Relaxed structures: MgRuO4

The outermost plane of O on both faces of a (001) film of MgRuO4 was replaced by S or Se. The film has 24 atoms in its cell. They relaxed, at the in-plane lattice that an earlier step gave it.

A (001) film of MgRuO4, about 10 Å thick (on the ordered crystal's own axes), relaxed in PBEsol:
24
Lattice="4.5206 0 0 0 5.6067 0 0 0 22.4368" pbc="T T F"
O 1.225 2.473 6.572
O 1.011 5.181 6.654
Mg 4.44 1.015 7.531
Ru 1.852 3.84 7.472
O 3.254 4.833 8.028
O 3.054 2.224 8.391
O 1.047 3.473 9.078
O 0.858 0.721 9.277
Ru 2.051 1.906 9.961
Mg 4.209 4.709 9.953
O 3.202 0.711 10.677
O 2.91 3.402 10.893
O 1.011 2.204 11.544
O 0.72 4.896 11.76
Mg 4.233 0.897 12.484
Ru 1.871 3.7 12.476
O 3.064 4.886 13.16
O 2.875 2.134 13.359
O 0.868 3.382 14.046
O 0.667 0.773 14.409
Mg 4.003 4.591 14.906
Ru 2.07 1.767 14.964
O 2.911 0.426 15.783
O 2.696 3.134 15.865

A (001) film of MgRuO4, about 10 Å thick (on the ordered crystal's own axes), with S for the outermost O, spin-polarized, relaxed in PBEsol:
24
Lattice="4.5206 0 0 0 5.6067 0 0 0 22.2947" pbc="T T F"
S 0.48 2.26 5.767
S 0.962 4.082 6.349
O 3.504 5.077 8
Mg 4.321 1.365 8.095
O 2.616 2.35 8.11
Ru 1.939 4.189 8.24
O 1.177 0.255 9.085
O 0.55 3.025 9.137
Ru 2.008 1.875 9.894
Mg 4.269 4.661 10.015
O 3.482 0.892 10.4
O 2.637 3.636 10.528
O 1.285 1.97 11.767
O 0.44 4.715 11.895
Mg 4.174 0.946 12.279
Ru 1.914 3.732 12.401
O 3.372 2.581 13.158
O 2.744 5.352 13.21
Ru 1.983 1.417 14.055
O 1.305 3.257 14.184
Mg 4.122 4.242 14.2
O 0.418 0.53 14.295
S 2.959 1.525 15.946
S 3.442 3.347 16.528

A (001) film of MgRuO4, about 10 Å thick (on the ordered crystal's own axes), with Se for the outermost O, spin-polarized, relaxed in PBEsol:
24
Lattice="4.5206 0 0 0 5.6067 0 0 0 22.2947" pbc="T T F"
Se 1.314 2.425 5.688
Se 1.48 5.494 5.728
Ru 2.116 3.77 7.458
Mg 4.319 0.954 7.553
O 3.495 4.831 7.974
O 2.996 2.213 8.283
O 1.054 3.371 8.903
O 0.883 0.644 9.179
Ru 2.026 1.873 9.927
Mg 4.297 4.666 9.897
O 3.208 0.672 10.565
O 2.942 3.38 10.839
O 0.98 2.226 11.455
O 0.714 4.935 11.73
Mg 4.146 0.941 12.397
Ru 1.896 3.733 12.367
O 3.038 4.963 13.115
O 2.867 2.236 13.391
O 0.926 3.394 14.012
O 0.427 0.775 14.321
Mg 4.123 4.652 14.741
Ru 1.806 1.836 14.837
Se 2.441 0.112 16.566
Se 2.608 3.181 16.606
